Relaxed structures from a DFT study of interstitial Si in AlF3 (R-3c)

They can include metastable forms and reference structures, such as a clean host or a free molecule. Learned potentials proposed many of the starting structures, and made any amorphous part.

A periodic cell (Al16F48Si, charge +2), relaxed in r2SCAN:
65
Lattice="-4.884 -8.4593 0 -9.768 0 0 -4.884 -2.8198 -8.323" pbc="T T T"
Al -17.098 -7.089 -8.306
Al -12.213 -7.061 -8.266
Al -14.639 -2.817 -8.303
Al -9.798 -2.825 -8.303
F -14.204 -9.883 -7.292
F -9.304 -9.884 -7.291
F -16.107 -8.167 -7.292
F -11.194 -8.159 -7.331
F -13.662 -7.402 -7.317
F -8.781 -7.377 -7.289
F -6.902 -5.67 -7.259
F -11.779 -5.636 -7.318
F -13.664 -3.934 -7.292
F -8.785 -3.904 -7.251
F -11.226 -3.138 -7.285
F -6.315 -3.149 -7.257
Al -14.68 -8.484 -6.273
Al -9.754 -8.493 -6.276
Al -12.214 -4.219 -6.272
Al -7.329 -4.242 -6.31
F -15.655 -9.561 -5.217
F -10.791 -9.545 -5.239
F -13.239 -8.776 -5.228
F -8.341 -8.791 -5.208
F -15.073 -7.058 -5.239
F -10.239 -7.099 -5.238
F -13.177 -5.328 -5.226
F -10.779 -4.589 -5.234
F -12.662 -2.842 -5.211
F -8.343 -5.275 -5.132
F -5.932 -4.608 -5.148
F -7.718 -2.857 -5.13
Al -17.1 -9.885 -4.213
Al -12.219 -9.76 -4.203
Al -14.549 -5.706 -4.21
Al -9.886 -5.734 -4.214
F -6.889 -8.506 -3.131
F -11.78 -8.437 -3.128
F -13.637 -6.744 -3.118
F -8.739 -6.68 -3.132
F -6.275 -6.092 -3.132
F -11.24 -5.991 -3.123
F -9.447 -4.252 -3.124
Si -7.365 -4.256 -3.126
F -4.534 -4.243 -3.13
F -11.23 -2.502 -3.141
F -6.264 -2.384 -3.122
F -8.737 -1.812 -3.121
F -3.856 -1.736 -3.123
Al -7.339 -7.195 -2.049
Al -12.22 -7.063 -2.042
Al -9.882 -2.757 -2.042
Al -4.784 -2.777 -2.049
F -7.721 -5.627 -1.133
F -5.935 -3.879 -1.111
F -8.348 -3.213 -1.116
F -13.226 -8.16 -1.048
F -8.357 -8.182 -1.03
F -10.772 -7.392 -1.042
F -5.911 -7.398 -1.013
F -12.661 -5.65 -1.039
F -10.784 -3.9 -1.026
F -3.417 -3.165 -1.027
F -10.24 -1.389 -1.022
F -5.308 -1.433 -1.01

A periodic cell (Al16F48Si, charge +4), relaxed in r2SCAN:
65
Lattice="-4.884 -8.4593 0 -9.768 0 0 -4.884 -2.8198 -8.323" pbc="T T T"
Al -14.703 -11.201 -8.302
Al -16.998 -7.054 -8.292
Al -12.259 -7.135 -8.301
F -14.136 -9.866 -7.286
F -9.314 -9.864 -7.269
F -16.12 -8.214 -7.284
F -13.702 -7.32 -7.29
F -8.726 -7.275 -7.332
F -11.707 -5.727 -7.34
F -13.654 -3.922 -7.259
F -8.876 -3.929 -7.345
F -6.342 -3.143 -7.267
F -11.227 -8.203 -7.18
F -6.819 -5.627 -7.172
F -11.266 -3.1 -7.188
Al -9.65 -8.371 -6.361
Al -12.19 -4.384 -6.364
Al -7.471 -4.174 -6.364
Al -14.649 -8.468 -6.332
F -15.191 -7.092 -5.256
F -15.566 -9.619 -5.243
F -8.269 -8.822 -5.2
F -13.192 -8.686 -5.247
F -10.129 -7.127 -5.192
F -13.264 -5.338 -5.182
F -8.308 -5.207 -5.194
F -10.877 -4.587 -5.193
F -7.762 -2.755 -5.2
F -10.502 -9.999 -5.082
F -5.613 -4.098 -5.064
F -13.178 -2.81 -5.06
Si -4.89 -2.812 -4.285
Al -14.594 -5.915 -4.158
Al -9.771 -5.642 -4.155
Al -12.476 -9.797 -4.142
Al -16.892 -9.68 -4.15
F -8.694 -6.677 -3.155
F -9.417 -4.192 -3.153
F -6.213 -2.657 -3.166
F -11.741 -8.583 -3.128
F -6.812 -8.369 -3.106
F -13.611 -6.826 -3.104
F -11.2 -6.056 -3.147
F -6.241 -5.875 -3.141
F -4.367 -4.012 -3.136
F -11.341 -2.464 -3.121
F -8.885 -1.717 -3.097
F -4.105 -1.749 -3.149
Al -12.176 -7.052 -2.034
Al -7.346 -7.019 -2.037
Al -9.792 -2.855 -2.031
Al -4.875 -2.821 -1.59
F -8.392 -8.179 -1.096
F -12.658 -5.565 -1.091
F -8.264 -3.179 -1.092
F -13.198 -8.138 -1.033
F -5.901 -7.358 -1.027
F -10.781 -7.327 -0.998
F -7.806 -5.672 -1.004
F -5.835 -4.071 -0.967
F -10.728 -3.932 -1.003
F -3.317 -3.011 -0.955
F -10.221 -1.434 -1.021
F -5.499 -1.375 -0.966
Al -14.656 -8.462 -0.033

A periodic cell (Al16F48Si), relaxed in r2SCAN:
65
Lattice="-4.884 -8.4593 0 -9.768 0 0 -4.884 -2.8198 -8.323" pbc="T T T"
Al -9.735 -2.84 -8.302
F -13.618 -4.164 -7.563
F -11.107 -8.194 -7.395
F -8.726 -7.397 -7.355
F -11.587 -5.772 -7.378
F -14.209 -9.886 -7.269
F -16.03 -8.104 -7.297
F -13.569 -7.414 -7.273
F -6.909 -5.64 -7.339
F -8.706 -3.875 -7.264
F -11.178 -3.223 -7.303
F -6.254 -3.223 -7.312
F -9.204 -9.938 -7.153
Al -12.179 -4.485 -6.382
Al -14.623 -8.482 -6.238
Al -9.719 -8.365 -6.244
Al -7.278 -4.256 -6.248
F -10.201 -6.919 -5.304
F -13.177 -5.663 -5.294
F -15.656 -9.52 -5.192
F -10.829 -9.231 -5.172
F -13.223 -8.827 -5.185
F -8.332 -5.272 -5.217
F -5.927 -4.859 -5.247
F -10.779 -4.578 -5.202
Si -13.169 -2.833 -5.189
F -7.599 -2.821 -5.204
F -4.987 -2.806 -5.197
F -8.299 -8.458 -5.113
F -15.097 -7.178 -5.112
Al -12.164 -9.846 -4.16
Al -14.603 -5.742 -4.168
Al -9.737 -5.621 -4.169
Al -7.288 -9.62 -4.018
F -4.311 -4.164 -3.262
F -11.791 -8.468 -3.062
F -13.611 -6.708 -3.054
F -8.683 -6.69 -3.136
F -11.144 -6.004 -3.112
F -9.326 -4.22 -3.132
F -11.176 -2.419 -3.09
F -6.255 -2.423 -3.093
F -8.707 -1.775 -3.145
F -6.702 -8.329 -3.027
F -6.225 -5.905 -3.018
F -3.851 -1.476 -2.84
Al -12.154 -7.054 -2.057
Al -9.732 -2.805 -2.099
Al -4.838 -2.778 -2.065
Al -7.277 -6.994 -2.022
F -5.846 -3.968 -1.153
F -8.287 -3.177 -1.065
F -3.409 -3.197 -1.085
F -10.194 -1.351 -1.149
F -13.186 -8.084 -1.006
F -8.29 -8.1 -1.013
F -10.724 -7.407 -1.031
F -12.561 -5.64 -1.046
F -7.814 -5.638 -1.044
F -10.719 -3.876 -1.046
F -5.856 -7.314 -0.926
F -5.313 -1.472 -0.931
Al -7.275 -4.287 -0.061
Al -12.154 -4.231 -0.027
Al -9.724 -0.042 -0.018

A periodic cell (Al16F48Si, charge -2), relaxed in r2SCAN:
65
Lattice="-4.884 -8.4593 0 -9.768 0 0 -4.884 -2.8198 -8.323" pbc="T T T"
Al -19.483 -11.269 -8.315
Al -9.753 -2.871 -8.305
F -9.279 -9.758 -7.399
F -11.141 -8.113 -7.383
F -8.742 -7.325 -7.395
F -13.622 -4.028 -7.438
F -6.343 -3.205 -7.43
F -16.065 -8.095 -7.288
F -13.596 -7.471 -7.34
F -11.687 -5.668 -7.326
F -6.883 -5.643 -7.328
F -11.192 -3.215 -7.264
F -14.265 -9.902 -7.237
F -8.718 -3.895 -7.246
Al -9.718 -8.379 -6.303
Al -7.249 -4.237 -6.26
Al -14.658 -8.464 -6.217
Al -12.22 -4.399 -6.202
F -4.977 -2.631 -5.588
F -10.113 -6.906 -5.331
F -12.988 -5.932 -5.32
F -5.902 -4.786 -5.268
F -7.61 -2.786 -5.255
F -15.698 -9.511 -5.188
F -10.87 -9.14 -5.184
F -13.254 -8.842 -5.174
F -8.305 -8.6 -5.238
F -15.065 -7.1 -5.18
F -8.289 -5.244 -5.186
F -10.703 -4.544 -5.17
Si -3.69 -3.177 -4.671
Al -12.146 -9.843 -4.176
Al -9.714 -5.625 -4.168
Al -7.387 -9.741 -4.061
Al -14.449 -5.622 -4.135
F -6.321 -6.019 -3.212
F -6.246 -2.461 -3.18
F -8.683 -1.791 -3.15
F -6.731 -8.391 -3.092
F -13.578 -6.914 -3.127
F -8.73 -6.723 -3.133
F -11.15 -6.031 -3.141
F -9.309 -4.24 -3.089
F -11.133 -2.425 -3.069
F -11.728 -8.523 -3.034
F -3.889 -1.128 -2.801
F -4.506 -4.774 -2.491
Al -4.699 -2.849 -2.266
Al -12.157 -7.09 -2.073
Al -7.259 -7.017 -2.092
Al -9.724 -2.789 -2.088
F -7.696 -5.571 -1.123
F -5.909 -3.734 -1.06
F -3.312 -3.107 -1.111
F -10.147 -1.35 -1.115
F -13.15 -8.13 -1.005
F -10.717 -7.412 -1.036
F -5.827 -7.337 -1.034
F -12.492 -5.674 -1.029
F -10.696 -3.884 -1.034
F -8.329 -3.121 -1.029
F -5.253 -1.459 -0.973
F -8.268 -8.002 -0.941
Al -7.273 -4.199 -0.052
Al -12.159 -4.217 -0.049

A periodic cell (Al16F48Si, charge -1, atomic moments summing to 0.4 μB), relaxed in r2SCAN:
65
Lattice="-4.884 -8.4593 0 -9.768 0 0 -4.884 -2.8198 -8.323" pbc="T T T"
Al -9.735 -2.851 -8.299
Al -14.594 -2.828 -8.315
F -13.628 -4.128 -7.534
F -11.141 -8.163 -7.362
F -8.729 -7.356 -7.362
F -11.631 -5.749 -7.355
F -6.289 -3.216 -7.357
F -14.211 -9.897 -7.258
F -9.287 -9.834 -7.282
F -16.047 -8.123 -7.307
F -13.603 -7.436 -7.301
F -6.884 -5.648 -7.327
F -8.697 -3.893 -7.259
F -11.158 -3.231 -7.319
Al -9.703 -8.379 -6.26
Al -12.178 -4.445 -6.342
Al -14.636 -8.489 -6.233
Al -7.25 -4.25 -6.247
F -10.169 -6.918 -5.313
F -13.163 -5.803 -5.314
F -5.889 -4.838 -5.259
F -4.966 -2.76 -5.343
F -15.624 -9.519 -5.171
F -10.821 -9.201 -5.159
F -13.213 -8.816 -5.19
F -8.285 -5.269 -5.19
F -10.7 -4.578 -5.233
F -7.593 -2.809 -5.221
F -8.286 -8.461 -5.147
F -15.13 -7.178 -5.136
Si -13.137 -2.953 -5.02
Al -12.144 -9.839 -4.171
Al -14.583 -5.753 -4.176
Al -9.725 -5.62 -4.175
Al -7.316 -9.657 -4.051
F -11.773 -8.474 -3.055
F -13.623 -6.765 -3.055
F -8.719 -6.706 -3.122
F -11.156 -6.008 -3.138
F -6.285 -5.975 -3.094
F -4.521 -4.318 -3.06
F -9.323 -4.227 -3.113
F -11.121 -2.385 -3.065
F -6.238 -2.425 -3.124
F -8.672 -1.782 -3.148
F -6.744 -8.361 -3.038
F -3.901 -1.375 -2.795
Al -12.153 -7.054 -2.063
Al -9.718 -2.788 -2.089
Al -4.824 -2.774 -2.082
Al -7.284 -7.012 -2.04
F -12.559 -5.626 -1.065
F -7.78 -5.625 -1.063
F -5.867 -3.911 -1.093
F -8.292 -3.164 -1.052
F -3.386 -3.167 -1.09
F -10.155 -1.335 -1.135
F -13.16 -8.084 -0.998
F -8.286 -8.083 -0.984
F -10.713 -7.395 -1.038
F -5.856 -7.326 -0.972
F -10.707 -3.869 -1.033
F -5.322 -1.476 -0.926
Al -7.285 -4.27 -0.043
Al -12.154 -4.224 -0.032

A periodic cell (Al16F48Si, charge +1, atomic moments summing to 0.5 μB), relaxed in r2SCAN:
65
Lattice="-4.884 -8.4593 0 -9.768 0 0 -4.884 -2.8198 -8.323" pbc="T T T"
Al -17.1 -7.08 -8.308
Al -12.218 -7.062 -8.308
Al -14.647 -2.826 -8.306
Al -9.789 -2.828 -8.307
F -14.214 -9.884 -7.289
F -9.311 -9.885 -7.288
F -16.109 -8.166 -7.29
F -11.205 -8.148 -7.292
F -13.658 -7.4 -7.283
F -8.776 -7.383 -7.288
F -6.899 -5.659 -7.296
F -11.782 -5.649 -7.285
F -13.661 -3.927 -7.29
F -8.775 -3.909 -7.291
F -6.323 -3.159 -7.287
F -11.227 -3.141 -7.288
Al -14.674 -8.481 -6.27
Al -9.763 -8.483 -6.273
Al -12.216 -4.229 -6.27
Al -7.332 -4.246 -6.27
F -8.425 -5.367 -5.303
F -5.817 -4.633 -5.303
F -7.758 -2.746 -5.29
F -15.657 -9.562 -5.214
F -10.771 -9.549 -5.23
F -8.339 -8.791 -5.209
F -13.247 -8.747 -5.201
F -15.094 -7.08 -5.221
F -10.254 -7.115 -5.205
F -13.158 -5.337 -5.204
F -10.79 -4.565 -5.223
F -12.663 -2.839 -5.211
Al -12.221 -9.788 -4.226
Al -14.575 -5.697 -4.226
Al -9.855 -5.708 -4.229
Al -12.217 -1.425 -4.198
F -11.795 -8.454 -3.129
F -6.91 -8.492 -3.128
F -13.631 -6.731 -3.127
F -8.713 -6.638 -3.131
F -6.253 -6.11 -3.12
F -11.219 -6.002 -3.124
F -9.481 -4.244 -3.13
Si -7.338 -4.244 -3.127
F -4.57 -4.243 -3.13
F -11.217 -2.485 -3.132
F -6.251 -2.376 -3.133
F -8.712 -1.851 -3.123
F -3.861 -1.755 -3.126
Al -12.217 -7.064 -2.057
Al -7.338 -7.161 -2.029
Al -9.854 -2.78 -2.026
Al -4.806 -2.791 -2.03
F -8.361 -8.205 -1.053
F -3.391 -3.155 -1.053
F -10.256 -1.373 -1.052
F -13.223 -8.157 -1.047
F -10.771 -7.387 -1.042
F -5.887 -7.398 -1.026
F -12.662 -5.652 -1.042
F -7.76 -5.745 -0.962
F -10.792 -3.924 -1.036
F -5.822 -3.86 -0.961
F -5.325 -1.413 -1.03
F -8.431 -3.12 -0.945

A periodic cell (Al16F48Si, charge +3, atomic moments summing to 0.7 μB), relaxed in r2SCAN:
65
Lattice="-4.884 -8.4593 0 -9.768 0 0 -4.884 -2.8198 -8.323" pbc="T T T"
Al -12.21 -7.049 -8.317
F -9.309 -9.844 -7.311
F -16.081 -8.166 -7.313
F -11.176 -8.116 -7.315
F -13.645 -7.412 -7.308
F -6.784 -5.671 -7.288
F -11.804 -5.621 -7.315
F -8.845 -3.98 -7.29
F -11.238 -3.136 -7.307
F -6.355 -3.04 -7.293
F -14.195 -9.934 -7.228
F -8.72 -7.327 -7.228
F -13.716 -3.887 -7.228
Al -7.328 -4.231 -6.557
Al -14.668 -8.467 -6.277
Al -9.753 -8.468 -6.277
Al -12.21 -4.212 -6.278
F -10.833 -9.556 -5.233
F -15.656 -9.485 -5.186
F -8.376 -8.814 -5.186
F -13.234 -8.747 -5.197
F -10.23 -7.087 -5.198
F -15.071 -6.981 -5.244
F -13.172 -5.317 -5.203
F -10.723 -4.606 -5.243
F -12.598 -2.846 -5.187
F -8.168 -5.254 -5.056
F -6.018 -4.446 -5.056
F -7.791 -2.985 -5.055
Al -17.094 -9.87 -4.184
Al -12.207 -9.643 -4.133
Al -14.461 -5.755 -4.135
Al -9.965 -5.749 -4.136
Si -7.327 -4.227 -3.82
F -6.384 -5.914 -3.241
F -9.254 -4.205 -3.241
F -6.343 -2.574 -3.239
F -11.665 -8.401 -3.062
F -6.946 -8.433 -3.129
F -13.654 -6.846 -3.066
F -8.808 -6.664 -3.106
F -11.319 -5.903 -3.073
F -4.478 -4.295 -3.106
F -11.156 -2.46 -3.129
F -3.873 -1.8 -3.125
F -8.701 -1.731 -3.113
Al -7.38 -7.129 -2.016
Al -12.211 -7.049 -1.978
Al -4.787 -2.827 -2.013
Al -9.81 -2.733 -2.014
F -5.864 -7.365 -1.095
F -7.732 -5.638 -1.094
F -10.767 -3.926 -1.086
F -5.904 -3.873 -1.093
F -8.344 -3.173 -1.093
F -5.343 -1.395 -1.095
F -13.161 -8.196 -1.014
F -8.348 -8.182 -0.997
F -10.745 -7.3 -1.013
F -12.726 -5.652 -1.014
F -3.395 -3.134 -0.987
F -10.239 -1.373 -0.989
Al -14.613 -8.412 -0.007
Al -9.829 -8.447 -0.007
Al -12.189 -4.288 -0.006

A periodic cell (Al16F48Si, charge +4), relaxed in r2SCAN:
65
Lattice="-4.884 -8.4593 0 -9.768 0 0 -4.884 -2.8198 -8.323" pbc="T T T"
Al -12.204 -7.035 -8.296
Al -9.753 -2.829 -8.258
Al -4.923 -2.821 -8.28
Al -8.416 -5.834 -7.817
F -16.06 -8.258 -7.484
F -13.698 -7.471 -7.366
F -9.371 -9.821 -7.324
F -6.837 -5.511 -7.252
F -8.818 -4.179 -7.344
F -11.177 -3.205 -7.289
F -6.435 -3.043 -7.308
F -11.246 -8.099 -7.19
F -11.851 -5.639 -7.233
F -13.707 -3.859 -7.201
F -14.19 -9.972 -7.136
F -8.933 -7.231 -7.112
Al -14.567 -8.455 -6.162
Al -9.851 -8.526 -6.158
Al -12.252 -4.241 -6.194
Al -7.14 -4.087 -6.11
F -15.147 -6.944 -5.387
F -8.217 -5.328 -5.298
F -10.787 -9.706 -5.225
F -15.653 -9.428 -5.164
F -8.355 -8.798 -5.241
F -10.766 -4.659 -5.168
F -12.547 -2.818 -5.187
F -7.934 -2.822 -5.218
F -13.133 -8.703 -5.15
F -13.205 -5.319 -5.09
F -5.769 -4.343 -5.14
F -10.239 -7.091 -5.017
Al -7.345 -9.851 -4.163
Al -9.61 -5.608 -4.243
Al -4.968 -5.62 -4.207
Al -7.325 -1.474 -4.218
F -13.926 -6.928 -3.251
F -6.445 -5.979 -3.256
F -11.594 -8.534 -3.177
F -9.36 -4.181 -3.187
F -3.969 -1.792 -3.237
F -7.033 -8.455 -3.094
F -6.453 -2.599 -3.137
F -11.188 -2.441 -3.064
F -8.738 -1.567 -3.112
F -8.891 -6.615 -2.988
F -4.509 -4.347 -2.999
F -11.516 -5.95 -2.543
Al -12.597 -7.432 -2.406
Al -4.972 -2.801 -2.207
Al -9.687 -2.713 -2.153
Al -7.324 -7.037 -2.072
F -3.426 -3.013 -1.159
F -5.83 -7.428 -1.121
F -7.637 -5.604 -1.052
F -10.704 -4.151 -1.105
F -8.333 -3.18 -1.089
F -5.313 -1.291 -1.119
F -13.148 -8.204 -1.006
F -10.189 -1.477 -0.962
F -8.362 -8.058 -0.944
F -5.774 -3.74 -0.871
F -10.747 -7.086 -0.826
F -12.921 -5.655 -0.811
Si -11.347 -5.553 -0.77

A periodic cell (Al16F48Si, charge +4), relaxed in r2SCAN:
65
Lattice="-4.884 -8.4593 0 -9.768 0 0 -4.884 -2.8198 -8.323" pbc="T T T"
Al -12.119 -7.126 -8.302
F -14.175 -9.836 -7.457
F -13.894 -4.173 -7.494
F -6.401 -3.184 -7.451
F -16.001 -8.077 -7.353
F -11.248 -8.244 -7.251
F -8.758 -7.525 -7.336
F -13.576 -7.212 -7.272
F -11.576 -5.705 -7.266
F -7.01 -5.66 -7.309
F -8.83 -3.831 -7.245
F -9.327 -10.037 -7.129
F -11.393 -3.179 -6.8
Al -12.629 -4.607 -6.515
Al -14.553 -8.373 -6.377
Al -9.786 -8.511 -6.276
Al -7.304 -4.242 -6.287
F -15.598 -9.765 -5.48
F -13.246 -8.863 -5.282
F -10.117 -6.986 -5.26
F -5.801 -4.636 -5.343
F -12.995 -3.097 -5.296
F -7.648 -2.826 -5.271
F -8.262 -8.826 -5.163
F -15.093 -7.143 -5.167
F -13.136 -5.527 -5.181
F -10.724 -9.463 -5.079
F -8.363 -5.233 -5.15
Si -11.445 -2.658 -5.113
F -10.712 -4.061 -4.798
Al -4.91 -5.662 -4.155
Al -7.353 -1.453 -4.184
Al -9.658 -5.726 -4.07
F -11.697 -2.159 -3.585
Al -8.069 -8.85 -3.473
F -8.944 -1.954 -3.319
F -8.631 -7.067 -3.227
F -11.126 -6.095 -3.172
F -4.471 -4.163 -3.223
F -11.951 -8.533 -3.092
F -6.403 -5.765 -3.143
F -6.554 -8.219 -3.036
F -13.719 -6.686 -3.041
F -6.479 -2.551 -3.023
F -4.269 -1.552 -2.996
F -9.248 -4.415 -2.905
Al -12.235 -7.09 -2.077
Al -7.078 -6.838 -1.96
Al -5.017 -2.907 -2.033
Al -9.554 -2.865 -1.943
F -8.167 -8.249 -1.268
F -10.189 -1.322 -1.274
F -10.725 -7.511 -1.09
F -12.527 -5.641 -1.094
F -10.813 -3.742 -1.122
F -3.504 -3.165 -1.107
F -7.883 -5.652 -0.995
F -5.851 -4.106 -1.036
F -8.15 -3.08 -0.958
F -13.17 -8.126 -0.924
F -5.747 -7.13 -0.926
F -5.395 -1.49 -0.861
Al -9.586 -8.467 -0.149
Al -4.926 -8.446 -0.056
Al -2.47 -4.227 -0.053

A periodic cell (Al16F48Si, charge +2), relaxed in r2SCAN:
65
Lattice="-4.884 -8.4593 0 -9.768 0 0 -4.884 -2.8198 -8.323" pbc="T T T"
Al -19.51 -11.26 -8.316
Al -14.684 -11.266 -8.315
Al -17.091 -7.082 -8.316
Al -12.21 -7.047 -8.307
F -14.197 -9.891 -7.271
F -9.305 -9.863 -7.301
F -16.097 -8.157 -7.301
F -11.182 -8.122 -7.328
F -13.649 -7.404 -7.322
F -8.762 -7.352 -7.279
F -6.876 -5.66 -7.261
F -11.795 -5.621 -7.326
F -13.679 -3.908 -7.268
F -8.796 -3.909 -7.263
F -11.227 -3.123 -7.296
F -6.319 -3.119 -7.27
Al -7.327 -4.225 -6.371
Al -14.668 -8.469 -6.281
Al -9.751 -8.47 -6.282
Al -12.21 -4.209 -6.281
F -10.798 -9.525 -5.251
F -15.059 -7.025 -5.259
F -10.764 -4.592 -5.259
F -15.649 -9.523 -5.206
F -13.232 -8.758 -5.219
F -8.347 -8.792 -5.208
F -10.22 -7.08 -5.222
F -13.175 -5.311 -5.219
F -12.632 -2.833 -5.206
F -8.307 -5.242 -5.109
F -5.957 -4.572 -5.113
F -7.711 -2.869 -5.117
Al -17.093 -9.869 -4.202
Al -12.205 -9.719 -4.187
Al -14.52 -5.718 -4.189
Al -9.906 -5.714 -4.188
Si -7.328 -4.243 -3.382
F -6.266 -6.09 -3.16
F -9.472 -4.221 -3.162
F -6.241 -2.377 -3.161
F -6.915 -8.476 -3.127
F -11.742 -8.415 -3.114
F -13.63 -6.772 -3.112
F -8.75 -6.648 -3.121
F -11.271 -5.961 -3.121
F -4.521 -4.253 -3.124
F -11.21 -2.464 -3.128
F -8.715 -1.787 -3.129
F -3.849 -1.749 -3.122
Al -7.341 -7.155 -2.037
Al -12.211 -7.05 -2.027
Al -9.85 -2.757 -2.041
Al -4.789 -2.778 -2.039
F -7.708 -5.64 -1.101
F -5.913 -3.852 -1.096
F -8.358 -3.193 -1.1
F -13.194 -8.164 -1.036
F -8.348 -8.169 -1.023
F -5.885 -7.39 -1.036
F -10.756 -7.346 -1.037
F -12.679 -5.642 -1.036
F -10.785 -3.894 -1.035
F -3.411 -3.144 -1.017
F -10.224 -1.381 -1.019
F -5.311 -1.401 -1.034

A periodic cell (Al16F48Si, charge +2), relaxed in r2SCAN:
65
Lattice="-4.884 -8.4593 0 -9.768 0 0 -4.884 -2.8198 -8.323" pbc="T T T"
Al -12.22 -7.181 -8.297
Al -7.36 -7.088 -8.273
Al -9.711 -2.818 -8.294
Al -5.037 -2.818 -8.254
F -11.215 -3.229 -7.352
F -14.232 -9.895 -7.269
F -9.368 -9.896 -7.292
F -16.132 -8.188 -7.276
F -11.214 -8.2 -7.271
F -13.666 -7.447 -7.278
F -8.81 -7.382 -7.278
F -11.861 -5.681 -7.336
F -6.881 -5.67 -7.298
F -13.656 -3.882 -7.334
F -8.786 -3.949 -7.27
F -6.415 -3.174 -7.257
Al -14.695 -8.49 -6.238
Al -9.767 -8.48 -6.239
Al -12.222 -4.278 -6.229
Al -7.366 -4.313 -6.231
F -10.771 -4.621 -5.258
F -15.656 -9.59 -5.197
F -10.766 -9.594 -5.202
F -13.242 -8.828 -5.175
F -8.339 -8.812 -5.226
F -15.117 -7.086 -5.219
F -10.255 -7.113 -5.185
F -8.33 -5.409 -5.221
F -13.255 -5.334 -5.238
F -5.919 -4.577 -5.204
F -7.821 -2.899 -5.174
F -12.638 -2.849 -5.247
Al -7.33 -1.476 -4.286
Al -14.69 -5.684 -4.201
Al -9.765 -5.689 -4.211
Al -12.235 -1.434 -4.202
F -13.635 -6.746 -3.168
F -11.208 -5.949 -3.152
F -9.37 -4.246 -3.194
F -3.897 -1.813 -3.171
F -6.931 -8.51 -3.133
F -8.801 -6.746 -3.125
F -6.326 -6.02 -3.131
F -4.466 -4.3 -3.138
F -11.252 -2.521 -3.134
F -6.346 -2.477 -3.084
F -11.854 -8.551 -3.022
F -8.711 -1.779 -3.001
Al -7.352 -7.091 -2.125
Al -12.216 -6.912 -2.127
Al -9.918 -2.964 -2.106
Al -4.804 -2.919 -2.108
Si -7.458 -1.355 -1.282
F -13.298 -8.1 -1.089
F -10.853 -7.465 -1.057
F -5.925 -7.449 -1.062
F -5.932 -3.884 -1.052
F -8.434 -3.34 -1.079
F -5.188 -1.433 -1.083
F -8.34 -8.143 -1.043
F -12.708 -5.655 -1.02
F -7.753 -5.71 -1.044
F -10.831 -4.009 -1.046
F -3.426 -3.195 -1.042
F -10.133 -1.479 -1.027

A periodic cell (Al16F48Si, charge +1, atomic moments summing to 0.5 μB), relaxed in r2SCAN:
65
Lattice="-4.884 -8.4593 0 -9.768 0 0 -4.884 -2.8198 -8.323" pbc="T T T"
Al -17.095 -7.084 -8.309
Al -12.259 -7.07 -8.286
Al -14.639 -2.83 -8.321
Al -9.792 -2.828 -8.289
F -11.761 -5.634 -7.358
F -14.228 -9.865 -7.296
F -9.339 -9.88 -7.293
F -16.116 -8.152 -7.262
F -11.192 -8.103 -7.299
F -13.68 -7.385 -7.271
F -8.783 -7.386 -7.305
F -6.945 -5.661 -7.299
F -13.644 -3.912 -7.289
F -11.233 -3.123 -7.289
F -6.337 -3.136 -7.312
F -8.784 -3.879 -7.209
Al -9.756 -8.473 -6.264
Al -12.195 -4.239 -6.279
Al -7.293 -4.239 -6.299
Al -14.683 -8.474 -6.247
F -5.732 -4.656 -5.447
F -10.744 -4.614 -5.297
F -15.644 -9.569 -5.199
F -10.782 -9.517 -5.216
F -13.232 -8.79 -5.236
F -8.316 -8.811 -5.242
F -15.069 -7.076 -5.183
F -10.165 -7.075 -5.207
F -13.114 -5.374 -5.235
F -12.631 -2.861 -5.191
F -7.657 -2.83 -5.166
F -8.284 -5.28 -5.13
Al -17.095 -9.88 -4.198
Al -12.227 -9.776 -4.192
Al -9.834 -5.676 -4.177
Al -14.548 -5.638 -4.238
F -11.818 -8.412 -3.152
F -9.623 -4.209 -3.172
F -4.352 -4.192 -3.156
F -6.929 -8.486 -3.129
F -13.651 -6.69 -3.11
F -8.763 -6.681 -3.078
F -6.262 -6.138 -3.077
F -11.246 -6.001 -3.141
Si -7.085 -4.284 -3.131
F -11.264 -2.448 -3.082
F -8.746 -1.794 -3.131
F -3.881 -1.691 -3.141
F -6.263 -2.289 -3.042
Al -12.222 -7.049 -2.064
Al -9.84 -2.808 -2.063
Al -4.762 -2.763 -2.063
Al -7.363 -7.174 -2.017
F -5.927 -3.925 -1.179
F -10.768 -7.415 -1.059
F -8.349 -8.22 -1.011
F -13.217 -8.141 -1.048
F -5.897 -7.417 -1.029
F -12.644 -5.652 -1.03
F -7.742 -5.73 -0.959
F -10.79 -3.912 -1.011
F -8.406 -3.173 -0.991
F -3.417 -3.161 -1.029
F -5.284 -1.463 -0.959
F -10.211 -1.406 -1.037
